Crystal record: Pb2HfZrF12 (C222)

This crystal was derived from BaZrF6 (Cmme) by replacing 50% of the Zr by Hf in an ordered pattern, then replacing Ba by Pb.

How was it computed?
HSE06: hybrid DFT (VASP), gave the structure
r2SCAN: meta-GGA DFT (VASP), relaxed for itself
PET-MAD-S 1.6: machine-learned potential, relaxed for itself

Computing times, on virtual CPUs of a shared AMD EPYC server
Method | k-points | One run
HSE06 (VASP) | 2×2×3 | 6.4 min on 16 CPUs
r2SCAN (VASP) | 4×4×5 | 2.5 min on 6 CPUs
MGGAC (VASP) | 4×4×5 | 3.1 min on 4 CPUs
PBE0-1/3 (VASP) | 2×2×3 | 4.1 min on 16 CPUs
HSE06+BSE (VASP) | 3×3×3 | 5.1 min on 16 CPUs
PET-MAD-S 1.6 | n/a | under 1 s on 1 CPU
One run is the wall time to compute the 16-atom cell from scratch, at fixed geometry with those k-points, plus any analysis of its bands, orbitals and charges, which differs between methods. Semilocal runs correct the energies, forces and stresses of HSE06 (VASP) for a coarse k-mesh, and a single run's time leaves them out. The time of a method with +BSE in its name includes its semilocal bands and screening, but not the run whose gap it borrows.

Spin-orbit coupling is left out of the properties listed below, though the crystal holds Pb. The HSE06 k-mesh is coarse, which can put its gap about 0.1 eV off.

Where are the atoms?
The crystal is orthorhombic (C222). Its primitive cell in extended XYZ format, in Å:
16
Lattice="-5.5709 0 3.7695 5.5709 0 3.7695 0 5.4067 0" pbc="T T T"
F 0.807 0.83 3.783
F -0.807 4.576 3.783
F 4.764 0.83 3.756
F -4.764 4.576 3.756
F 1.399 4.034 5.18
F -1.414 1.385 2.349
F -1.399 4.034 6.129
F 1.414 1.385 1.421
F -1.399 1.373 5.18
F 1.414 4.022 2.349
F 1.399 1.373 6.129
F -1.414 4.022 1.421
Hf 0 0 5.654
Zr 0 0 1.885
Pb 2.785 2.568 3.769
Pb -2.785 2.839 3.769

Hf has 8 F at 2.02 to 2.20 Å; Zr has 8 F at 2.03 to 2.22 Å.

What does the calculation predict?
Property | HSE06 | r2SCAN | PET-MAD-S 1.6
Band gap (eV) | 6.55 | 5.68 | n/a
Formation energy (eV/atom) | −3.420 | −3.577 | −3.559
Volume per atom (Å³) | 14.19 | 13.95 | 14.05
Harmonic-mean hole mass (m_e) | n/a | 0.91 | n/a

In HSE06 the gap is direct; the valence edge is mainly F p and Pb s. Excitons were added by the Bethe-Salpeter equation (HSE06+BSE, in VASP), on PBEsol bands moved rigidly to the gap of HSE06. The equation's k-mesh and limited bands can put its refractive index 5% off, or 10% near the absorption edge. HSE06's gap is often 1 to 3 eV too narrow in a wide-gap crystal, and about 1 eV in a thin film, which puts the excitons too low by as much, and an index up to 15% too high. In HSE06+BSE, the mean refractive index at 589 nm is 1.85.

What is known of its stability?
At 0 K, PET-MAD-S 1.6 finds it unstable, with imaginary vibration at the zone centre (down to 34i cm⁻¹).